Mg2CdCaSe4 (Cm)

This crystal was modelled from Mg2CdZnS4 (Cm; itself made from ZnS by substitution) by replacing Zn by Ca, then replacing S by Se.

VASP relaxed the cell in r2SCAN, with PBE PAW potentials (Mg, Ca_sv, Se, Cd), a 520 eV cutoff, Gaussian smearing of 0.02 eV. That geometry also served for the hybrid HSE06@PBE (GPAW). A copy was also relaxed with PBEsol (VASP) and the machine-learned potential SevenNet-0.

Computing times, on virtual CPUs of a shared server
Method | k-points | One run
r2SCAN (VASP) | 6×4×6 | not given
r2SCAN (GPAW) | 6×4×6 | 16 min on 8 CPUs
PBEsol (VASP) | 6×4×6 | not given
SCAN (GPAW) | 6×4×6 | 15 min on 8 CPUs
HSE06@PBE (GPAW) | 4×2×4 | 9.9 min on 4 CPUs
SevenNet-0 | n/a | under 1 s on 1 CPU
One run is the wall time to compute the 8-atom cell from scratch, at fixed geometry with those k-points, plus any analysis of its bands, orbitals and charges, which differs between methods.

Monoclinic, Cm (No. 8), with a = 16.025 Å, b = 4.355 Å, c = 7.511 Å, β = 117.5°
Mg 2a (0.4953, 0, 0.827), 2a (0.0067, 0, 0.341)
Se 2a (0.3141, 0, 0.637), 2a (0.5594, 0, 0.221), 2a (0.8270, 0, 0.170), 2a (0.0498, 0, 0.720)
Ca 2a (0.2483, 0, 0.922)
Cd 2a (0.7493, 0, 0.412)

Ca has 4 Se at 2.76 to 2.82 Å; Mg has 4 Se at 2.55 to 2.65 Å; Cd has 4 Se at 2.64 to 2.70 Å.

At 0 K, PBEsol finds no imaginary vibration at the zone centre.

Property | r2SCAN | HSE06@PBE | PBEsol | SevenNet-0
Band gap (eV) | 2.48 | 2.79 | 1.89 | n/a
Formation energy (eV/atom) | −1.399 | n/a | −1.156 | −1.210
Volume per atom (Å³) | 29.06 | n/a | 28.64 | 29.77
Bulk modulus (GPa) | n/a | n/a | 43 | 41
Harmonic-mean electron mass (m_e) | 0.217 | n/a | 0.185 | n/a
Shear modulus (GPa) | n/a | n/a | 9 | 13
Debye temperature from elasticity (K) | n/a | n/a | 172 | 205
Highest TO phonon at Γ (cm⁻¹) | n/a | n/a | 287 | 258

In r2SCAN the gap is nearly direct; the valence edge is mainly Se p; the conduction edge is mainly Se s and Cd s.